Relaxed structures: HfZrTiN3

The amount of O in HfZrTiN3 was varied, by putting it in place of one N atom (next to 4 Hf, 1 Ti and 1 Zr) in cells of 30 and 12 atoms. In each cell the atoms and the lattice relaxed.

O substituting for N (next to 4 Hf, 1 Ti and 1 Zr) in HfZrTiN3 (I4mm), 6.67% O, relaxed in PBE (VASP):
{"group": "I4", "cell": {"a": 7.091, "c": 13.486}, "sites": [["Hf", "2a", 0, 0, 0.7952], ["Hf", "8c", 0.1053, 0.6919, 0.2948], ["N", "2a", 0, 0, 0.6371], ["N", "2a", 0, 0, 0.9653], ["N", "8c", 0.1003, 0.7012, 0.4648], ["N", "8c", 0.1011, 0.7013, 0.1371], ["N", "8c", 0.1013, 0.6973, 0.7978], ["O", "2a", 0, 0, 0.2986], ["Ti", "2a", 0, 0, 0.1253], ["Ti", "8c", 0.1013, 0.6967, 0.6307], ["Zr", "2a", 0, 0, 0.4794], ["Zr", "8c", 0.1005, 0.6993, 0.9746]]}

O substituting for N (next to 4 Hf, 1 Ti and 1 Zr) in HfZrTiN3 (I4mm), 16.7% O, relaxed in PBE (VASP):
12
Lattice="-3.1695 -3.1695 0 -3.1697 3.1697 0 1.5849 -1.5849 -6.7521" pbc="T T T"
N -1.585 -1.585 -4.541
N -1.585 1.585 -4.539
Zr 0 0 -4.399
Zr -3.17 0 -4.325
Ti -1.585 -1.585 -2.371
Ti -1.585 1.585 -2.263
N -3.17 0 -2.181
N 0 0 -2.199
Hf -3.17 0 -0.06
Hf 0 0 -0.078
O -1.585 -1.585 -0.034
N -1.585 1.585 -0.019
